Tetragonal Rh6FeCuGa8 from first principles

This crystal was derived from Rh3CoGa4 (P4/mmm) by replacing 50% of the Co by Cu in an ordered pattern, then replacing Co by Fe.

The geometry is from PBEsol (VASP, 500 eV cutoff) under symmetry constraints. Single-point runs followed with r2SCAN (VASP). Values from the machine-learned potential MACE-MPA-0 follow a separate relaxation.

Computing times, on virtual CPUs of a shared Intel Xeon server
Method | k-points | One run
PBEsol (VASP) | 7×7×7 | not given
r2SCAN (VASP) | 7×7×7 | not given
MACE-MPA-0 | n/a | under 1 s on 1 CPU
PBEsol+DMFT (w2dynamics) | 8×8×8 | 17 min on 16 CPUs
One run is the wall time to compute the 16-atom cell from scratch, at fixed geometry with those k-points, plus any analysis of its bands, orbitals and charges, which differs between methods. DMFT's k-points and times are for primitive cells, which can have fewer atoms, and one run covers its bands and all the iterations of its loop.

The density of states is a broadened average over interpolated bands, and can be 20% or more from the value at the Fermi level itself. The spins were started parallel, and another order may lie lower.

The crystal is tetragonal (I4/mmm). Its primitive cell in fractional coordinates:
a, b, c = 4.188, 4.188, 12.42 Å; α, β, γ = 99.71°, 99.71°, 90°
Cu 0 0 0
Fe 0.5 0.5 0
Ga 0.0596 0.5596 0.1192
Ga 0.5596 0.0596 0.1192
Ga 0.4404 0.9404 0.8808
Ga 0.9404 0.4404 0.8808
Ga 0.1865 0.6865 0.3731
Ga 0.6865 0.1865 0.3731
Ga 0.3135 0.8135 0.6269
Ga 0.8135 0.3135 0.6269
Rh 0.2512 0.2512 0.5024
Rh 0.7488 0.7488 0.4976
Rh 0.1253 0.1253 0.2506
Rh 0.6228 0.6228 0.2456
Rh 0.3772 0.3772 0.7544
Rh 0.8747 0.8747 0.7494

At 0 K, MACE-MPA-0 finds no imaginary vibration in a supercell of 64 atoms.

Property | PBEsol | MACE-MPA-0 | r2SCAN
Formation energy (eV/atom) | −0.544 | −0.533 | n/a
Spin moment per atom (μB) | 0.09 | n/a | 0.11
Volume per atom (Å³) | 13.22 | 13.75 | n/a
Bulk modulus (GPa) | n/a | 160 | n/a
Density of states within 0.4 eV of E_F (states/eV per atom) | 0.41 | n/a | 0.33

It has no band gap in PBEsol, and the states at the Fermi level are mainly Rh d and Fe d. Dynamical mean-field theory (PBEsol+DMFT in w2dynamics; U = 6.6 eV and J = 0.82 eV on Fe d; U = 4.5 eV and J = 0.67 eV on Rh d) describes the paramagnet at 600 K. Such results depend on U and J. The paramagnet is a metal whose quasiparticles are damped, so its mass enhancement is rough. It has a mass enhancement of 1.9 and unscreened d moments of up to 1.2 μB.